Relaxed structures: TaN

Films of TaN with (10-10) faces were cut to different thicknesses. Each has the bulk's composition, and bare surfaces. The in-plane lattice was held at the bulk's, and all atoms relaxed.

The (10-10) surface of TaN (P-62m), 7.6 Å film, relaxed in PBE (Quantum ESPRESSO):
10
Lattice="5.2247 0 0 0 2.9202 0 0 0 19.0417" pbc="T T F"
Ta 2.502 1.46 6.707
N 1.038 0 6.796
N 3.685 0 7.668
Ta 0.004 1.46 8.024
N 0.605 0 9.521
Ta 2.661 0 9.521
Ta 0.004 1.46 11.017
N 3.685 0 11.374
N 1.038 0 12.245
Ta 2.502 1.46 12.334
